Crystal record: SnCd5S3TeSe2 (Cm)

This crystal was modelled from SnGe5S3Te3 (Cm; itself made from GeTe by substitution) by replacing Ge by Pb, then replacing 66.7% of the Te by Se in an ordered pattern, then replacing Pb by Cd.

We optimised the atoms and lattice with plane-wave r2SCAN in VASP, keeping the symmetry. For comparison we relaxed it with PBEsol (VASP) and the machine-learned potential PET-OMat-S.

Computing times, on virtual CPUs of a shared Intel Xeon server
Method | k-points | One run
r2SCAN (VASP) | 8×5×8 | 8 min on 16 CPUs
PBEsol (VASP) | 8×5×8 | 2.5 min on 8 CPUs
HSE06 (VASP) | 4×3×4 | 47 min on 16 CPUs
PET-OMat-S | n/a | under 1 s on 1 CPU
One run is the wall time to compute the 12-atom cell from scratch, at fixed geometry with those k-points, plus any analysis of its bands, orbitals and charges, which differs between methods.

A machine-learned potential finds that this structure, once disturbed, distorts and gains at least 9 meV per atom. The formation energy's elemental references include the S8 molecule.

The crystal is monoclinic (Cm). Its primitive cell in extended XYZ format, in Å:
12
Lattice="0 4.0356 0 -2.33 0 6.5976 10.4638 -2.0178 -0.0418" pbc="T T T"
S -0.045 0 4.926
S 6.959 0 4.896
S 4.71 0 1.623
Cd 8.034 2.018 6.324
Cd 7.008 0 0.061
Cd 9.211 0 3.452
Cd 2.398 0 3.357
Cd 5.82 2.018 3.178
Sn 1.202 2.018 6.573
Se 3.648 2.018 4.873
Se 8.099 2.018 1.646
Te 1.058 2.018 1.682

Sn has 4 S at 2.86 to 2.89, 1 Se at 2.98 and 1 Te at 3.00 Å.

Method | Formation energy (eV/atom) | Volume per atom (Å³)
r2SCAN | −0.572 | 23.18
PBEsol | −0.447 | 22.39
PET-OMat-S | −0.438 | 24.40

It has no band gap in r2SCAN.

At 0 K, PET-OMat-S finds it unstable, with imaginary vibration at the zone centre (down to 56i cm⁻¹).